Relaxed structures: Cu2SSe

A uniaxial stress strained Cu2SSe along [11-20]. Positive strain is tensile. The atoms and the rest of the lattice relaxed, so that the only stress is the imposed one.

Cu2SSe (P3m1), -0.5% uniaxial strain along [11-20], relaxed in rev-vdW-DF2 (VASP):
{"group": "Cm", "cell": {"a": 6.732, "b": 3.856, "c": 16.997, "beta": 90.0}, "sites": [["Cu", "2a", 0.0017, 0, 0.7458], ["Cu", "2a", 0.3324, 0, 0.2446], ["Cu", "2a", 0.3341, 0, 0.8948], ["Cu", "2a", 0.3344, 0, 0.6212], ["Cu", "2a", 0.4985, 0.5, 0.1119], ["Cu", "2a", 0.4988, 0.5, 0.3825], ["S", "2a", 0.0005, 0, 0.2471], ["S", "2a", 0.1664, 0.5, 0.9303], ["S", "2a", 0.3336, 0, 0.7562], ["Se", "2a", 0.1665, 0.5, 0.5717], ["Se", "2a", 0.1665, 0.5, 0.0642], ["Se", "2a", 0.1667, 0.5, 0.4297]]}

Cu2SSe (P3m1), -1% uniaxial strain along [11-20], relaxed in rev-vdW-DF2 (VASP):
{"group": "Cm", "cell": {"a": 6.752, "b": 3.837, "c": 17.006, "beta": 90.03}, "sites": [["Cu", "2a", 0.0053, 0, 0.2543], ["Cu", "2a", 0.3318, 0, 0.7556], ["Cu", "2a", 0.3338, 0, 0.1053], ["Cu", "2a", 0.3344, 0, 0.3786], ["Cu", "2a", 0.4965, 0.5, 0.888], ["Cu", "2a", 0.4977, 0.5, 0.6176], ["S", "2a", 0.0012, 0, 0.7529], ["S", "2a", 0.1654, 0.5, 0.0697], ["S", "2a", 0.3359, 0, 0.2437], ["Se", "2a", 0.1655, 0.5, 0.4283], ["Se", "2a", 0.1657, 0.5, 0.9358], ["Se", "2a", 0.1668, 0.5, 0.5702]]}

Cu2SSe (P3m1), -1.5% uniaxial strain along [11-20], relaxed in rev-vdW-DF2 (VASP):
{"group": "Cm", "cell": {"a": 6.773, "b": 3.817, "c": 17.017, "beta": 90.02}, "sites": [["Cu", "2a", 0.0082, 0, 0.2544], ["Cu", "2a", 0.3308, 0, 0.7558], ["Cu", "2a", 0.3341, 0, 0.1053], ["Cu", "2a", 0.3356, 0, 0.3784], ["Cu", "2a", 0.4945, 0.5, 0.8879], ["Cu", "2a", 0.4961, 0.5, 0.6177], ["S", "2a", 0.0015, 0, 0.7528], ["S", "2a", 0.1648, 0.5, 0.0697], ["S", "2a", 0.3375, 0, 0.2436], ["Se", "2a", 0.1649, 0.5, 0.9359], ["Se", "2a", 0.1655, 0.5, 0.4283], ["Se", "2a", 0.1664, 0.5, 0.5701]]}

Cu2SSe (P3m1), -1.5% uniaxial strain along [11-20], other dimensions held, relaxed in rev-vdW-DF2 (VASP):
{"group": "Cm", "cell": {"a": 6.712, "b": 3.817, "c": 16.989, "beta": 90.0}, "sites": [["Cu", "2a", 0.0062, 0, 0.7435], ["Cu", "2a", 0.3319, 0, 0.2423], ["Cu", "2a", 0.3335, 0, 0.8951], ["Cu", "2a", 0.3343, 0, 0.6224], ["Cu", "2a", 0.4962, 0.5, 0.1127], ["Cu", "2a", 0.4974, 0.5, 0.3825], ["S", "2a", 0.0011, 0, 0.2477], ["S", "2a", 0.1652, 0.5, 0.9304], ["S", "2a", 0.337, 0, 0.7571], ["Se", "2a", 0.1652, 0.5, 0.0642], ["Se", "2a", 0.1656, 0.5, 0.5719], ["Se", "2a", 0.1664, 0.5, 0.4302]]}
